Relaxed structures: Fe2Pt2Ni5

Films of Fe2Pt2Ni5 with (001) faces were cut to different thicknesses. Each has the bulk's composition, and bare surfaces. Indices refer to the conventional cell of the ordered crystal (C2/m). The in-plane lattice was held at the bulk's, and all atoms relaxed.

The (001) surface of Fe2Pt2Ni5 (C2/m), 6.2 Å film, spin-polarized, relaxed in PBEsol:
9
Lattice="2.598 0 0 -1.299 6.5535 0 0 0 17.2731" pbc="T T F"
Fe 1.299 1.956 6.645
Pt 0 4.204 6.584
Ni 1.299 6.441 6.652
Ni 1.299 0.533 8.583
Ni 0 2.728 8.637
Ni 1.299 4.923 8.69
Fe 1.299 3.501 10.628
Ni 0 5.569 10.621
Pt 0 1.253 10.689

The (001) surface of Fe2Pt2Ni5 (C2/m), 6.2 Å film, spin-polarized, relaxed in r2SCAN:
9
Lattice="2.6186 0 0 -1.3093 6.5961 0 0 0 17.2731" pbc="T T F"
Fe 1.309 1.971 6.632
Pt 0 4.243 6.574
Ni 1.309 6.496 6.657
Ni 1.309 0.539 8.59
Ni 0 2.746 8.637
Ni 1.309 4.954 8.683
Fe 1.309 3.521 10.641
Ni 0 5.592 10.616
Pt 0 1.249 10.7

The (001) surface of Fe2Pt2Ni5 (C2/m), 12.5 Å film, spin-polarized, relaxed in PBEsol:
18
Lattice="2.598 0 0 -1.299 6.5535 0 0 0 23.523" pbc="T T F"
Fe 1.299 1.945 6.647
Pt 0 4.2 6.604
Ni 1.299 6.426 6.635
Ni 1.299 0.483 8.566
Ni 0 2.701 8.628
Ni 1.299 4.885 8.721
Pt 0 1.216 10.633
Fe 1.299 3.453 10.713
Ni 0 5.505 10.727
Ni 0 2.68 12.796
Fe 1.299 4.732 12.81
Pt 1.299 0.416 12.89
Ni 1.299 3.3 14.802
Ni 0 5.485 14.895
Ni 0 1.149 14.957
Ni 1.299 1.759 16.887
Pt 0 3.985 16.919
Fe 1.299 6.24 16.876

The (001) surface of Fe2Pt2Ni5 (C2/m), 18.7 Å film, spin-polarized, relaxed in PBEsol:
27
Lattice="2.598 0 0 -1.299 6.5535 0 0 0 29.7728" pbc="T T F"
Fe 1.299 1.947 6.642
Pt 0 4.203 6.605
Ni 1.299 6.428 6.633
Ni 1.299 0.487 8.564
Ni 0 2.701 8.627
Ni 1.299 4.891 8.722
Pt 0 1.21 10.633
Fe 1.299 3.452 10.696
Ni 0 5.507 10.74
Ni 0 2.687 12.767
Fe 1.299 4.741 12.817
Pt 1.299 0.433 12.909
Ni 1.299 3.253 14.772
Ni 0 5.457 14.886
Ni 0 1.107 15
Pt 0 3.927 16.863
Ni 1.299 1.673 17.006
Fe 1.299 6.172 16.956
Ni 0 5.407 19.033
Fe 0 0.908 19.077
Pt 1.299 3.15 19.14
Ni 1.299 1.659 21.146
Ni 1.299 6.023 21.051
Ni 0 3.873 21.209
Fe 0 2.413 23.13
Ni 1.299 4.485 23.14
Pt 1.299 0.158 23.168

The (001) surface of Fe2Pt2Ni5 (C2/m), 18.7 Å film, spin-polarized, relaxed in r2SCAN:
27
Lattice="2.6186 0 0 -1.3093 6.5961 0 0 0 29.7728" pbc="T T F"
Fe 1.309 1.933 6.547
Pt 0 4.213 6.525
Ni 1.309 6.453 6.562
Ni 1.309 0.476 8.501
Ni 0 2.697 8.55
Ni 1.309 4.901 8.65
Pt 0 1.208 10.582
Fe 1.309 3.46 10.635
Ni 0 5.537 10.668
Ni 0 2.68 12.774
Fe 1.309 4.755 12.806
Pt 1.309 0.417 12.886
Ni 1.309 3.278 14.789
Ni 0 5.492 14.886
Ni 0 1.111 14.984
Pt 0 3.971 16.887
Ni 1.309 1.709 16.999
Fe 1.309 6.229 16.967
Fe 0 0.929 19.137
Ni 0 5.447 19.104
Pt 1.309 3.18 19.191
Ni 1.309 6.083 21.123
Ni 1.309 1.691 21.223
Ni 0 3.912 21.271
Pt 1.309 0.175 23.247
Fe 0 2.455 23.226
Ni 1.309 4.532 23.211
